Relaxed structures: NiB

In NiB, one B atom in 12 was replaced by F, Se or Br. All runs used one cell of 24 atoms, in which the atoms and the lattice relaxed.

F substituting for B in NiB (Cmcm), 1 in 12, relaxed in r2SCAN:
{"group": "Imm2", "cell": {"a": 5.977, "b": 8.708, "c": 7.504}, "sites": [["B", "2b", 0, 0.5, 0.813], ["B", "4c", 0.2349, 0.5, 0.9594], ["B", "4d", 0, 0.1668, 0.8021], ["B", "4d", 0, 0.3222, 0.3125], ["B", "8e", 0.2438, 0.3312, 0.4477], ["F", "2a", 0, 0, 0.228], ["Ni", "2a", 0, 0, 0.973], ["Ni", "2b", 0, 0.5, 0.5255], ["Ni", "4c", 0.231, 0.5, 0.2307], ["Ni", "4d", 0, 0.152, 0.5258], ["Ni", "4d", 0, 0.3254, 0.0303], ["Ni", "8e", 0.229, 0.3252, 0.7369]]}

F substituting for B in NiB (Cmcm), 1 in 12, relaxed in PBEsol:
{"group": "Imm2", "cell": {"a": 5.989, "b": 8.647, "c": 7.474}, "sites": [["B", "2b", 0, 0.5, 0.8119], ["B", "4c", 0.2364, 0.5, 0.9573], ["B", "4d", 0, 0.1657, 0.8019], ["B", "4d", 0, 0.3222, 0.3124], ["B", "8e", 0.2439, 0.3312, 0.4483], ["F", "2a", 0, 0, 0.2327], ["Ni", "2a", 0, 0, 0.9761], ["Ni", "2b", 0, 0.5, 0.5255], ["Ni", "4c", 0.232, 0.5, 0.2308], ["Ni", "4d", 0, 0.1522, 0.5256], ["Ni", "4d", 0, 0.3257, 0.0298], ["Ni", "8e", 0.2289, 0.3251, 0.7362]]}

F substituting for B in NiB (Cmcm), 1 in 12, relaxed in r2SCAN+rVV10:
{"group": "Imm2", "cell": {"a": 5.964, "b": 8.683, "c": 7.491}, "sites": [["B", "2a", 0, 0, 0.9373], ["B", "4c", 0.2353, 0, 0.7908], ["B", "4d", 0, 0.1778, 0.438], ["B", "4d", 0, 0.3334, 0.9481], ["B", "8e", 0.2438, 0.1689, 0.3018], ["F", "2b", 0, 0.5, 0.5214], ["Ni", "2a", 0, 0, 0.2243], ["Ni", "2b", 0, 0.5, 0.7762], ["Ni", "4c", 0.2313, 0, 0.5193], ["Ni", "4d", 0, 0.1746, 0.7196], ["Ni", "4d", 0, 0.3478, 0.2241], ["Ni", "8e", 0.2294, 0.1747, 0.0134]]}

F substituting for B in NiB (Cmcm), 1 in 12, relaxed in HISS:
{"group": "Imm2", "cell": {"a": 5.922, "b": 8.529, "c": 7.547}, "sites": [["B", "2b", 0, 0.5, 0.8161], ["B", "4c", 0.2363, 0.5, 0.9614], ["B", "4d", 0, 0.1688, 0.8011], ["B", "4d", 0, 0.327, 0.3116], ["B", "8e", 0.2427, 0.332, 0.4454], ["F", "2a", 0, 0, 0.2331], ["Ni", "2a", 0, 0, 0.9753], ["Ni", "2b", 0, 0.5, 0.5264], ["Ni", "4c", 0.235, 0.5, 0.227], ["Ni", "4d", 0, 0.1575, 0.5274], ["Ni", "4d", 0, 0.3263, 0.0294], ["Ni", "8e", 0.2323, 0.3267, 0.7379]]}

F substituting for B in NiB (Cmcm), 1 in 12, relaxed in HSE06:
{"group": "Imm2", "cell": {"a": 5.955, "b": 8.613, "c": 7.546}, "sites": [["B", "2b", 0, 0.5, 0.8151], ["B", "4c", 0.236, 0.5, 0.9603], ["B", "4d", 0, 0.1675, 0.8016], ["B", "4d", 0, 0.3255, 0.3119], ["B", "8e", 0.2431, 0.3315, 0.4459], ["F", "2a", 0, 0, 0.234], ["Ni", "2a", 0, 0, 0.9759], ["Ni", "2b", 0, 0.5, 0.5259], ["Ni", "4c", 0.234, 0.5, 0.2277], ["Ni", "4d", 0, 0.1558, 0.5271], ["Ni", "4d", 0, 0.3259, 0.0299], ["Ni", "8e", 0.2309, 0.3262, 0.7371]]}

Se substituting for B in NiB (Cmcm), 1 in 12, relaxed in r2SCAN:
{"group": "Imm2", "cell": {"a": 6.061, "b": 9.117, "c": 7.411}, "sites": [["B", "2a", 0, 0, 0.9401], ["B", "4c", 0.2204, 0, 0.7926], ["B", "4d", 0, 0.1656, 0.4405], ["B", "4d", 0, 0.3364, 0.942], ["B", "8e", 0.2465, 0.1651, 0.3085], ["Ni", "2a", 0, 0, 0.2287], ["Ni", "2b", 0, 0.5, 0.7607], ["Ni", "4c", 0.2404, 0, 0.5231], ["Ni", "4d", 0, 0.1744, 0.7224], ["Ni", "4d", 0, 0.3302, 0.2258], ["Ni", "8e", 0.2244, 0.1801, 0.0211], ["Se", "2b", 0, 0.5, 0.4594]]}

Se substituting for B in NiB (Cmcm), 1 in 12, relaxed in PBEsol:
{"group": "Imm2", "cell": {"a": 6.071, "b": 9.003, "c": 7.412}, "sites": [["B", "2b", 0, 0.5, 0.8092], ["B", "4c", 0.2212, 0.5, 0.9575], ["B", "4d", 0, 0.163, 0.8077], ["B", "4d", 0, 0.3332, 0.3097], ["B", "8e", 0.2464, 0.3347, 0.4419], ["Ni", "2a", 0, 0, 0.9891], ["Ni", "2b", 0, 0.5, 0.5216], ["Ni", "4c", 0.2399, 0.5, 0.2275], ["Ni", "4d", 0, 0.1676, 0.5242], ["Ni", "4d", 0, 0.3252, 0.0279], ["Ni", "8e", 0.2234, 0.3202, 0.7288], ["Se", "2a", 0, 0, 0.2882]]}

Se substituting for B in NiB (Cmcm), 1 in 12, relaxed in r2SCAN+rVV10:
{"group": "Imm2", "cell": {"a": 6.048, "b": 9.079, "c": 7.403}, "sites": [["B", "2a", 0, 0, 0.9404], ["B", "4c", 0.2209, 0, 0.7923], ["B", "4d", 0, 0.1657, 0.4409], ["B", "4d", 0, 0.3366, 0.9424], ["B", "8e", 0.2465, 0.1653, 0.3082], ["Ni", "2a", 0, 0, 0.2285], ["Ni", "2b", 0, 0.5, 0.76], ["Ni", "4c", 0.2409, 0, 0.523], ["Ni", "4d", 0, 0.1743, 0.7224], ["Ni", "4d", 0, 0.3306, 0.2257], ["Ni", "8e", 0.2246, 0.1798, 0.0213], ["Se", "2b", 0, 0.5, 0.4598]]}

Se substituting for B in NiB (Cmcm), 1 in 12, relaxed in HISS:
{"group": "Imm2", "cell": {"a": 6.019, "b": 8.871, "c": 7.449}, "sites": [["B", "2b", 0, 0.5, 0.8134], ["B", "4c", 0.2238, 0.5, 0.9584], ["B", "4d", 0, 0.1646, 0.8075], ["B", "4d", 0, 0.3375, 0.3096], ["B", "8e", 0.2463, 0.3355, 0.4394], ["Ni", "2a", 0, 0, 0.9962], ["Ni", "2b", 0, 0.5, 0.5213], ["Ni", "4c", 0.2446, 0.5, 0.2269], ["Ni", "4d", 0, 0.1705, 0.5233], ["Ni", "4d", 0, 0.327, 0.0249], ["Ni", "8e", 0.23, 0.3226, 0.7295], ["Se", "2a", 0, 0, 0.2923]]}

Se substituting for B in NiB (Cmcm), 1 in 12, relaxed in HSE06:
{"group": "Imm2", "cell": {"a": 6.044, "b": 8.966, "c": 7.461}, "sites": [["B", "2b", 0, 0.5, 0.8125], ["B", "4c", 0.2225, 0.5, 0.9584], ["B", "4d", 0, 0.1643, 0.8077], ["B", "4d", 0, 0.3365, 0.3099], ["B", "8e", 0.2464, 0.3352, 0.4395], ["Ni", "2a", 0, 0, 0.9946], ["Ni", "2b", 0, 0.5, 0.5215], ["Ni", "4c", 0.2438, 0.5, 0.2266], ["Ni", "4d", 0, 0.17, 0.5239], ["Ni", "4d", 0, 0.3266, 0.026], ["Ni", "8e", 0.2287, 0.3223, 0.7291], ["Se", "2a", 0, 0, 0.2918]]}

Br substituting for B in NiB (Cmcm), 1 in 12, relaxed in r2SCAN:
{"group": "Imm2", "cell": {"a": 6.109, "b": 9.136, "c": 7.469}, "sites": [["B", "2b", 0, 0.5, 0.8077], ["B", "4c", 0.2051, 0.5, 0.9674], ["B", "4d", 0, 0.1641, 0.806], ["B", "4d", 0, 0.33, 0.3136], ["B", "8e", 0.2451, 0.3342, 0.442], ["Br", "2a", 0, 0, 0.2713], ["Ni", "2a", 0, 0, 0.9684], ["Ni", "2b", 0, 0.5, 0.522], ["Ni", "4c", 0.23, 0.5, 0.2281], ["Ni", "4d", 0, 0.1595, 0.5254], ["Ni", "4d", 0, 0.3216, 0.0306], ["Ni", "8e", 0.2144, 0.3178, 0.7301]]}

Br substituting for B in NiB (Cmcm), 1 in 12, relaxed in PBEsol:
{"group": "Imm2", "cell": {"a": 6.107, "b": 9.021, "c": 7.467}, "sites": [["B", "2b", 0, 0.5, 0.8076], ["B", "4c", 0.2087, 0.5, 0.9663], ["B", "4d", 0, 0.1631, 0.8048], ["B", "4d", 0, 0.3287, 0.3135], ["B", "8e", 0.2451, 0.3341, 0.4431], ["Br", "2a", 0, 0, 0.2688], ["Ni", "2a", 0, 0, 0.9692], ["Ni", "2b", 0, 0.5, 0.5225], ["Ni", "4c", 0.2297, 0.5, 0.2292], ["Ni", "4d", 0, 0.1573, 0.5245], ["Ni", "4d", 0, 0.321, 0.0306], ["Ni", "8e", 0.2144, 0.318, 0.7305]]}

Br substituting for B in NiB (Cmcm), 1 in 12, relaxed in r2SCAN+rVV10:
{"group": "Imm2", "cell": {"a": 6.095, "b": 9.098, "c": 7.461}, "sites": [["B", "2b", 0, 0.5, 0.8077], ["B", "4c", 0.2063, 0.5, 0.9672], ["B", "4d", 0, 0.1637, 0.8054], ["B", "4d", 0, 0.3298, 0.3131], ["B", "8e", 0.245, 0.3341, 0.4425], ["Br", "2a", 0, 0, 0.2708], ["Ni", "2a", 0, 0, 0.969], ["Ni", "2b", 0, 0.5, 0.5222], ["Ni", "4c", 0.2303, 0.5, 0.2283], ["Ni", "4d", 0, 0.1589, 0.5255], ["Ni", "4d", 0, 0.3215, 0.0304], ["Ni", "8e", 0.2148, 0.3179, 0.73]]}

Br substituting for B in NiB (Cmcm), 1 in 12, relaxed in HISS:
{"group": "Imm2", "cell": {"a": 6.051, "b": 8.906, "c": 7.514}, "sites": [["B", "2b", 0, 0.5, 0.8138], ["B", "4c", 0.2138, 0.5, 0.9661], ["B", "4d", 0, 0.1641, 0.8043], ["B", "4d", 0, 0.3354, 0.3129], ["B", "8e", 0.2445, 0.3364, 0.44], ["Br", "2a", 0, 0, 0.2769], ["Ni", "2a", 0, 0, 0.9754], ["Ni", "2b", 0, 0.5, 0.5239], ["Ni", "4c", 0.2349, 0.5, 0.2255], ["Ni", "4d", 0, 0.1624, 0.5244], ["Ni", "4d", 0, 0.3234, 0.0278], ["Ni", "8e", 0.219, 0.3185, 0.7319]]}

Br substituting for B in NiB (Cmcm), 1 in 12, relaxed in HSE06:
{"group": "Imm2", "cell": {"a": 6.084, "b": 8.991, "c": 7.522}, "sites": [["B", "2a", 0, 0, 0.9374], ["B", "4c", 0.2122, 0, 0.7834], ["B", "4d", 0, 0.1664, 0.4365], ["B", "4d", 0, 0.336, 0.9452], ["B", "8e", 0.2447, 0.1644, 0.3096], ["Br", "2b", 0, 0.5, 0.4756], ["Ni", "2a", 0, 0, 0.2265], ["Ni", "2b", 0, 0.5, 0.7767], ["Ni", "4c", 0.2339, 0, 0.5237], ["Ni", "4d", 0, 0.1767, 0.7209], ["Ni", "4d", 0, 0.3393, 0.2254], ["Ni", "8e", 0.2176, 0.1815, 0.0188]]}
